Relaxed structures: LiAuC2

Films of LiAuC2 with (11-20) faces were cut to different thicknesses. Each has the bulk's composition, and bare surfaces. The in-plane lattice was held at the bulk's, and all atoms relaxed.

LiAuC2 (P-6m2), relaxed in HSE06:
{"group": "P-6m2", "cell": {"a": 3.844, "c": 5.208}, "sites": [["Au", "1d", "1/3", "2/3", 0.5], ["C", "2h", "1/3", "2/3", 0.1185], ["Li", "1a", 0, 0, 0]]}

LiAuC2 (P-6m2), relaxed in PBEsol:
{"group": "P-6m2", "cell": {"a": 3.753, "c": 5.183}, "sites": [["Au", "1d", "1/3", "2/3", 0.5], ["C", "2h", "1/3", "2/3", 0.1202], ["Li", "1a", 0, 0, 0]]}

The (11-20) surface of LiAuC2 (P-6m2), 5.6 Å film, relaxed in HSE06:
12
Lattice="5.2083 0 0 0 6.6577 0 0 0 16.753" pbc="T T F"
C 0.618 1.1 6.402
Au 2.604 1.112 6.423
C 4.591 1.1 6.402
Li 0 3.145 6.725
Li 0 0.142 8.376
C 0.618 4.526 8.376
Au 2.604 4.524 8.376
C 4.59 4.526 8.376
Li 0 3.145 10.028
Au 2.604 1.112 10.33
C 0.618 1.1 10.351
C 4.591 1.1 10.351

The (11-20) surface of LiAuC2 (P-6m2), 5.6 Å film, relaxed in PBEsol:
12
Lattice="5.1831 0 0 0 6.5003 0 0 0 16.753" pbc="T T F"
C 0.623 1.056 6.436
C 4.56 1.056 6.436
Au 2.592 1.07 6.491
Li 0 3.103 6.703
Li 0 0.141 8.376
C 0.624 4.428 8.376
Au 2.592 4.432 8.376
C 4.559 4.428 8.376
Li 0 3.103 10.05
C 0.623 1.056 10.317
Au 2.592 1.07 10.262
C 4.56 1.056 10.317

The (11-20) surface of LiAuC2 (P-6m2), 5.6 Å film, relaxed in r2SCAN:
12
Lattice="5.2012 0 0 0 6.5559 0 0 0 16.753" pbc="T T F"
C 0.62 1.072 6.429
C 4.581 1.072 6.429
Au 2.601 1.084 6.476
Li 0 3.133 6.681
Li 0 0.134 8.376
C 0.62 4.456 8.376
Au 2.601 4.457 8.376
C 4.581 4.456 8.376
Li 0 3.133 10.072
C 0.62 1.072 10.324
Au 2.601 1.084 10.277
C 4.581 1.072 10.324

The (11-20) surface of LiAuC2 (P-6m2), 9.4 Å film, relaxed in HSE06:
20
Lattice="5.2083 0 0 0 6.6577 0 0 0 20.5059" pbc="T T F"
C 0.617 1.064 6.332
C 4.591 1.064 6.332
Au 2.604 1.074 6.355
Li 0 3.095 6.74
Li 0 0.083 8.271
C 0.617 4.502 8.346
C 4.591 4.502 8.346
Au 2.604 4.501 8.352
C 0.617 1.156 10.253
Au 2.604 1.157 10.253
C 4.591 1.156 10.253
Li 0 3.367 10.253
Li 0 0.083 12.235
C 0.617 4.502 12.16
Au 2.604 4.501 12.154
C 4.591 4.502 12.16
Li 0 3.095 13.766
C 0.617 1.064 14.174
Au 2.604 1.074 14.151
C 4.591 1.064 14.174

The (11-20) surface of LiAuC2 (P-6m2), 9.4 Å film, relaxed in PBEsol:
20
Lattice="5.1831 0 0 0 6.5003 0 0 0 20.5059" pbc="T T F"
C 0.623 1.026 6.411
C 4.56 1.026 6.411
Au 2.592 1.037 6.467
Li 0 3.064 6.748
Li 0 0.084 8.322
C 0.623 4.399 8.397
Au 2.592 4.401 8.418
C 4.56 4.399 8.397
C 0.623 1.118 10.253
Au 2.592 1.117 10.253
C 4.56 1.118 10.253
Li 0 3.279 10.253
C 0.623 4.399 12.109
Au 2.592 4.401 12.088
C 4.56 4.399 12.109
Li 0 0.084 12.184
Li 0 3.064 13.757
Au 2.592 1.037 14.039
C 0.623 1.026 14.095
C 4.56 1.026 14.095

The (11-20) surface of LiAuC2 (P-6m2), 9.4 Å film, relaxed in r2SCAN:
20
Lattice="5.2012 0 0 0 6.5559 0 0 0 20.5059" pbc="T T F"
C 0.62 1.045 6.394
C 4.581 1.045 6.394
Au 2.601 1.056 6.442
Li 0 3.099 6.704
Li 0 0.078 8.31
C 0.62 4.428 8.377
Au 2.601 4.428 8.392
C 4.582 4.428 8.377
C 0.619 1.124 10.253
Au 2.601 1.124 10.253
C 4.582 1.124 10.253
Li 0 3.303 10.253
C 0.62 4.428 12.129
Au 2.601 4.428 12.114
C 4.582 4.428 12.129
Li 0 0.078 12.196
Li 0 3.099 13.802
C 0.62 1.045 14.112
C 4.581 1.045 14.112
Au 2.601 1.056 14.064

The (11-20) surface of LiAuC2 (P-6m2), 13.1 Å film, relaxed in HSE06:
28
Lattice="5.2083 0 0 0 6.6577 0 0 0 24.2589" pbc="T T F"
C 0.617 1.048 6.278
C 4.591 1.048 6.278
Au 2.604 1.058 6.302
Li 0 3.074 6.713
Li 0 0.059 8.209
C 0.617 4.482 8.318
Au 2.604 4.481 8.323
C 4.591 4.482 8.318
C 0.617 1.144 10.185
Au 2.604 1.144 10.184
C 4.591 1.144 10.185
Li 0 3.357 10.24
Li 0 0.059 12.129
C 0.617 4.491 12.129
Au 2.604 4.491 12.129
C 4.591 4.491 12.129
Li 0 3.357 14.019
C 0.617 1.144 14.074
Au 2.604 1.144 14.075
C 4.591 1.144 14.074
C 0.617 4.482 15.941
Au 2.604 4.481 15.936
C 4.591 4.482 15.941
Li 0 0.059 16.05
Li 0 3.074 17.545
C 0.617 1.048 17.981
C 4.591 1.048 17.981
Au 2.604 1.058 17.957

The (11-20) surface of LiAuC2 (P-6m2), 13.1 Å film, relaxed in PBEsol:
28
Lattice="5.1831 0 0 0 6.5003 0 0 0 24.2589" pbc="T T F"
C 0.623 1.009 6.402
C 4.56 1.009 6.402
Au 2.592 1.022 6.459
Li 0 3.042 6.762
Li 0 0.06 8.309
C 0.623 4.377 8.409
Au 2.592 4.378 8.43
C 4.56 4.377 8.409
C 0.623 1.112 10.226
Au 2.592 1.112 10.224
C 4.56 1.112 10.226
Li 0 3.275 10.282
Li 0 0.061 12.129
C 0.623 4.39 12.129
Au 2.592 4.391 12.129
C 4.56 4.39 12.129
C 0.623 1.112 14.033
Au 2.592 1.112 14.035
C 4.56 1.112 14.033
Li 0 3.275 13.977
C 0.623 4.377 15.85
Au 2.592 4.378 15.829
C 4.56 4.377 15.85
Li 0 0.06 15.95
Li 0 3.042 17.497
Au 2.592 1.022 17.8
C 0.623 1.009 17.856
C 4.56 1.009 17.856

The (11-20) surface of LiAuC2 (P-6m2), 13.1 Å film, relaxed in r2SCAN:
28
Lattice="5.2012 0 0 0 6.5559 0 0 0 24.2589" pbc="T T F"
C 0.62 1.026 6.371
Au 2.601 1.037 6.419
C 4.581 1.026 6.371
Li 0 3.078 6.703
Li 0 0.058 8.284
C 0.62 4.411 8.372
Au 2.601 4.412 8.389
C 4.582 4.411 8.372
C 0.619 1.121 10.219
Au 2.601 1.121 10.218
C 4.582 1.121 10.219
Li 0 3.302 10.262
Li 0 0.053 12.129
C 0.619 4.418 12.129
Au 2.601 4.419 12.129
C 4.582 4.418 12.129
C 0.619 1.121 14.04
Au 2.601 1.121 14.04
C 4.582 1.121 14.04
Li 0 3.302 13.997
C 0.62 4.411 15.886
Au 2.601 4.412 15.87
C 4.582 4.411 15.886
Li 0 0.058 15.974
Li 0 3.078 17.556
Au 2.601 1.037 17.84
C 0.62 1.026 17.888
C 4.581 1.026 17.888

The (11-20) surface of LiAuC2 (P-6m2), 16.9 Å film, relaxed in HSE06:
36
Lattice="5.2083 0 0 0 6.6577 0 0 0 28.0119" pbc="T T F"
C 0.618 1.037 6.226
Au 2.604 1.047 6.249
C 4.591 1.037 6.226
Li 0 3.06 6.671
Li 0 0.046 8.156
C 0.617 4.47 8.275
Au 2.604 4.469 8.281
C 4.591 4.47 8.275
C 0.617 1.136 10.128
Au 2.604 1.136 10.128
C 4.591 1.136 10.128
Li 0 3.35 10.203
Li 0 0.046 12.068
C 0.617 4.481 12.096
Au 2.604 4.481 12.096
C 4.591 4.481 12.096
C 0.617 1.143 14.006
Au 2.604 1.143 14.006
C 4.591 1.143 14.006
Li 0 3.361 14.006
Li 0 0.046 15.944
C 0.617 4.481 15.916
Au 2.604 4.481 15.915
C 4.591 4.481 15.916
Li 0 3.35 17.809
C 0.617 1.136 17.883
Au 2.604 1.136 17.884
C 4.591 1.136 17.883
C 0.617 4.47 19.737
Au 2.604 4.469 19.731
C 4.591 4.47 19.737
Li 0 0.046 19.856
Li 0 3.06 21.341
C 0.618 1.037 21.786
Au 2.604 1.047 21.762
C 4.591 1.037 21.786

The (11-20) surface of LiAuC2 (P-6m2), 16.9 Å film, relaxed in PBEsol:
36
Lattice="5.1831 0 0 0 6.5003 0 0 0 28.0119" pbc="T T F"
C 0.623 0.997 6.396
C 4.56 0.997 6.396
Au 2.592 1.009 6.453
Li 0 3.028 6.771
Li 0 0.047 8.302
C 0.623 4.366 8.417
Au 2.592 4.367 8.437
C 4.56 4.366 8.417
C 0.623 1.104 10.219
Au 2.592 1.103 10.218
C 4.56 1.104 10.219
Li 0 3.267 10.292
Li 0 0.047 12.115
C 0.623 4.378 12.142
Au 2.592 4.379 12.143
C 4.56 4.378 12.142
C 0.623 1.117 14.006
Au 2.592 1.116 14.006
C 4.56 1.117 14.006
Li 0 3.282 14.006
Li 0 0.047 15.897
C 0.623 4.378 15.87
Au 2.592 4.379 15.869
C 4.56 4.378 15.87
Li 0 3.267 17.72
C 0.623 1.104 17.793
Au 2.592 1.103 17.794
C 4.56 1.104 17.793
C 0.623 4.366 19.595
Au 2.592 4.367 19.574
C 4.56 4.366 19.595
Li 0 0.047 19.71
Li 0 3.028 21.241
C 0.623 0.997 21.616
Au 2.592 1.009 21.559
C 4.56 0.997 21.616

The (11-20) surface of LiAuC2 (P-6m2), 16.9 Å film, relaxed in r2SCAN:
36
Lattice="5.2012 0 0 0 6.5559 0 0 0 28.0119" pbc="T T F"
C 0.62 1.018 6.354
Au 2.601 1.029 6.403
C 4.582 1.018 6.354
Li 0 3.068 6.692
Li 0 0.047 8.266
C 0.62 4.4 8.361
Au 2.601 4.4 8.377
C 4.582 4.4 8.361
C 0.619 1.112 10.198
Au 2.601 1.112 10.197
C 4.582 1.112 10.198
Li 0 3.293 10.255
Li 0 0.04 12.104
C 0.619 4.408 12.123
Au 2.601 4.409 12.124
C 4.582 4.408 12.123
C 0.619 1.124 14.006
Au 2.601 1.124 14.006
C 4.582 1.124 14.006
Li 0 3.307 14.006
Li 0 0.04 15.908
C 0.619 4.408 15.889
Au 2.601 4.409 15.888
C 4.582 4.408 15.889
C 0.619 1.112 17.814
Au 2.601 1.112 17.815
C 4.582 1.112 17.814
Li 0 3.293 17.757
Au 2.601 4.4 19.635
Li 0 0.047 19.746
C 0.62 4.4 19.651
C 4.582 4.4 19.651
Li 0 3.068 21.32
Au 2.601 1.029 21.609
C 0.62 1.018 21.658
C 4.582 1.018 21.658
